Relaxed structures: CuVOTe

Biaxial strain was applied to CuVOTe in the (001) plane. Positive strain is tensile. Indices refer to the conventional cell of the ordered crystal (P4/nmm). The atoms and the rest of the lattice relaxed, so that the only stress is the imposed one.

CuVOTe (P4/nmm), -1% biaxial strain in the (001) plane, spin-polarized, relaxed in PBEsol (VASP):
{"group": "P4/nmm", "origin": 2, "cell": {"a": 3.553, "c": 9.485}, "sites": [["Cu", "2b", 0.25, 0.75, 0.5], ["O", "2a", 0.25, 0.75, 0], ["Te", "2c", 0.25, 0.25, 0.2909], ["V", "2c", 0.25, 0.25, 0.9008]]}

CuVOTe (P4/nmm), -0.5% biaxial strain in the (001) plane, spin-polarized, relaxed in PBEsol (VASP):
{"group": "P4/nmm", "origin": 2, "cell": {"a": 3.571, "c": 9.45}, "sites": [["Cu", "2b", 0.25, 0.75, 0.5], ["O", "2a", 0.25, 0.75, 0], ["Te", "2c", 0.25, 0.25, 0.2915], ["V", "2c", 0.25, 0.25, 0.9013]]}

CuVOTe (P4/nmm), +0.5% biaxial strain in the (001) plane, spin-polarized, relaxed in PBEsol (VASP):
{"group": "P4/nmm", "origin": 2, "cell": {"a": 3.607, "c": 9.384}, "sites": [["Cu", "2b", 0.25, 0.75, 0.5], ["O", "2a", 0.25, 0.75, 0], ["Te", "2c", 0.25, 0.25, 0.2927], ["V", "2c", 0.25, 0.25, 0.9025]]}

CuVOTe (P4/nmm), +1% biaxial strain in the (001) plane, spin-polarized, relaxed in PBEsol (VASP):
{"group": "P4/nmm", "origin": 2, "cell": {"a": 3.625, "c": 9.353}, "sites": [["Cu", "2b", 0.25, 0.75, 0.5], ["O", "2a", 0.25, 0.75, 0], ["Te", "2c", 0.25, 0.25, 0.2934], ["V", "2c", 0.25, 0.25, 0.9031]]}

CuVOTe (P4/nmm), +1% biaxial strain in the (001) plane, other dimensions held, spin-polarized, relaxed in PBEsol (VASP):
{"group": "P4/nmm", "origin": 2, "cell": {"a": 3.625, "c": 9.418}, "sites": [["Cu", "2b", 0.25, 0.75, 0.5], ["O", "2a", 0.25, 0.75, 0], ["Te", "2c", 0.25, 0.25, 0.2942], ["V", "2c", 0.25, 0.25, 0.9039]]}
